Relaxed structures: La5LuO9

The amount of N in La5LuO9 was varied, by putting it in place of one O atom (site 2 of 9) in cells of 30 and 15 atoms. In each cell the atoms and the lattice relaxed.

La5LuO9 (Cm), relaxed in PBEsol (VASP):
{"group": "Cm", "cell": {"a": 13.717, "b": 3.866, "c": 8.934, "beta": 102.6}, "sites": [["La", "2a", 0.0289, 0, 0.2942], ["La", "2a", 0.2007, 0.5, 0.6439], ["La", "2a", 0.299, 0, 0.3569], ["La", "2a", 0.366, 0, 0.9707], ["La", "2a", 0.4754, 0.5, 0.7002], ["Lu", "2a", 0.1474, 0.5, 0.0282], ["O", "2a", 0.0681, 0.5, 0.7863], ["O", "2a", 0.1079, 0, 0.561], ["O", "2a", 0.1604, 0.5, 0.3046], ["O", "2a", 0.2203, 0, 0.093], ["O", "2a", 0.2698, 0.5, 0.9028], ["O", "2a", 0.335, 0, 0.6769], ["O", "2a", 0.3912, 0.5, 0.4427], ["O", "2a", 0.4317, 0, 0.2322], ["O", "2a", 0.4984, 0.5, 0.0062]]}

N substituting for O (site 2 of 9) in La5LuO9 (Cm), 5.56% N, spin-polarized, relaxed in PBEsol (VASP):
30
Lattice="-6.8573 2.0375 -0.0598 -0.1239 7.7076 -0.0573 1.9823 -3.8212 -8.7742" pbc="T T T"
La -3.15 0.115 -8.595
La -3.201 3.946 -8.615
O -1.978 2.052 -8.007
O -1.953 -1.806 -7.934
O 0.566 -1.891 -6.907
O 0.535 1.94 -6.941
La -5.286 5.96 -6.304
La -5.192 2.075 -6.183
O -3.314 0.173 -6.089
O -3.347 3.899 -6.071
La -1.568 1.964 -5.747
La -1.687 5.813 -5.728
O -0.488 3.916 -4.958
O -0.459 0.044 -4.904
N -4.402 5.898 -4.039
O -4.504 2.003 -3.946
La -3.327 0.12 -3.137
La -3.398 3.932 -3.141
O -1.674 1.993 -2.677
La 0.204 -0.059 -2.601
La 0.136 3.83 -2.631
O -1.622 5.82 -2.621
O -5.496 3.949 -2.134
O -5.524 7.789 -2.143
O -2.907 3.938 -0.853
O -2.95 7.815 -0.885
Lu -2.029 5.914 -0.306
Lu -1.995 2.066 -0.245
O -0.047 3.716 -0.104
O -0.112 7.575 -0.118

N substituting for O (site 2 of 9) in La5LuO9 (Cm), 11.1% N, spin-polarized, relaxed in PBEsol (VASP):
15
Lattice="0 -3.8386 0 -6.8129 1.9193 -0.0678 1.8873 0 -8.8658" pbc="T T T"
La -3.177 0 -8.679
O -1.99 -1.919 -8.043
O 0.506 -1.919 -6.972
La -5.212 -1.919 -6.287
O -3.342 0 -6.198
La -1.639 -1.919 -5.774
O -0.495 0 -4.94
N -4.278 -1.919 -4.051
La -3.317 0 -3.127
O -1.528 -1.919 -2.567
La 0.173 0 -2.618
O -5.401 0 -2.139
O -2.837 0 -0.837
Lu -1.938 -1.919 -0.243
O -0.004 0 -0.061
